Computed properties of La3Fe2Ge4 (C2/m)

The starting structure is a calculated one, made by putting other elements into a structure from the Materials Project or the Crystallography Open Database and relaxing it with the learned potential PET-OMat.

Method
The geometry is from PBEsol (VASP, 500 eV cutoff) under symmetry constraints. Values from the machine-learned potential MACE-MPA-0 follow a separate relaxation.

Computing times, on virtual CPUs of a shared AMD EPYC server
Method | k-points | One run
PBEsol (VASP) | 9×9×5 | not given
MACE-MPA-0 | n/a | under 1 s on 1 CPU
PBEsol+DMFT (w2dynamics) | 8×8×4 | 14 min on 8 CPUs
One run is the wall time to compute the 9-atom cell from scratch, at fixed geometry with those k-points, plus any analysis of its bands, orbitals and charges, which differs between methods. DMFT's k-points and times are for primitive cells, which can have fewer atoms, and one run covers its bands and all the iterations of its loop.

The density of states is a broadened average over interpolated bands, and can be 20% or more from the value at the Fermi level itself. The spins were started parallel, and another order may lie lower.

Structure
{"space_group": "C2/m (No. 12)", "abc_angstrom": [11.232, 4.226, 8.157], "angles": [90, 107.06, 90], "sites": [["Fe", "4i", 0.3015, 0, 0.631], ["Ge", "4i", 0.117, 0, 0.397], ["Ge", "4i", 0.7142, 0, 0.0863], ["La", "2a", 0, 0, 0], ["La", "4i", 0.388, 0, 0.3111]]}

Properties
Property | PBEsol | MACE-MPA-0
Formation energy (eV/atom) | −0.632 | −0.607
Spin moment per atom (μB) | 0.08 | n/a
Volume per atom (Å³) | 20.56 | 21.74
Bulk modulus (GPa) | n/a | 66
Density of states at E_F (states/eV per atom) | 0.85 | n/a

It has no band gap in PBEsol, and the states at the Fermi level are mainly Fe d. Dynamical mean-field theory (PBEsol+DMFT in w2dynamics; U = 6.6 eV and J = 0.82 eV on Fe d; no 4f states) describes the paramagnet at 600 K. Such results depend on U and J. The paramagnet is a Fermi liquid. It has a mass enhancement of 1.5 and unscreened d moments of up to 0.7 μB.

Stability
At 0 K, MACE-MPA-0 finds no imaginary vibration in a supercell of 72 atoms.